Relaxed structures: AlN

Hydrostatic pressure was applied to AlN. The atoms and the lattice relaxed at each pressure.

AlN (Fm-3m), at 5 GPa, relaxed in r2SCAN (VASP):
{"group": "Fm-3m", "cell": {"a": 4.011}, "sites": [["Al", "4a", 0, 0, 0], ["N", "4b", 0, 0, 0.5]]}

AlN (Fm-3m), at 5 GPa, relaxed in PBEsol (Quantum ESPRESSO):
{"group": "Fm-3m", "cell": {"a": 4.024}, "sites": [["Al", "4a", 0, 0, 0], ["N", "4b", 0, 0, 0.5]]}

AlN (Fm-3m), at 5 GPa, relaxed in AM05 (ABINIT):
{"group": "Fm-3m", "cell": {"a": 4.024}, "sites": [["Al", "4a", 0, 0, 0], ["N", "4b", 0, 0, 0.5]]}

AlN (Fm-3m), at 10 GPa, relaxed in r2SCAN (VASP):
{"group": "Fm-3m", "cell": {"a": 3.989}, "sites": [["Al", "4a", 0, 0, 0], ["N", "4b", 0, 0, 0.5]]}

AlN (Fm-3m), at 10 GPa, relaxed in AM05 (ABINIT):
{"group": "Fm-3m", "cell": {"a": 4.002}, "sites": [["Al", "4a", 0, 0, 0], ["N", "4b", 0, 0, 0.5]]}

AlN (Fm-3m), at 15 GPa, relaxed in r2SCAN (VASP):
{"group": "Fm-3m", "cell": {"a": 3.969}, "sites": [["Al", "4a", 0, 0, 0], ["N", "4b", 0, 0, 0.5]]}

AlN (Fm-3m), at 15 GPa, relaxed in PBEsol (Quantum ESPRESSO):
{"group": "Fm-3m", "cell": {"a": 3.98}, "sites": [["Al", "4a", 0, 0, 0], ["N", "4b", 0, 0, 0.5]]}

AlN (Fm-3m), at 15 GPa, relaxed in AM05 (ABINIT):
{"group": "Fm-3m", "cell": {"a": 3.98}, "sites": [["Al", "4a", 0, 0, 0], ["N", "4b", 0, 0, 0.5]]}

AlN (Fm-3m), at 20 GPa, relaxed in r2SCAN (VASP):
{"group": "Fm-3m", "cell": {"a": 3.949}, "sites": [["Al", "4a", 0, 0, 0], ["N", "4b", 0, 0, 0.5]]}

AlN (Fm-3m), at 20 GPa, relaxed in PBEsol (Quantum ESPRESSO):
{"group": "Fm-3m", "cell": {"a": 3.96}, "sites": [["Al", "4a", 0, 0, 0], ["N", "4b", 0, 0, 0.5]]}

AlN (Fm-3m), at 20 GPa, relaxed in AM05 (ABINIT):
{"group": "Fm-3m", "cell": {"a": 3.96}, "sites": [["Al", "4a", 0, 0, 0], ["N", "4b", 0, 0, 0.5]]}
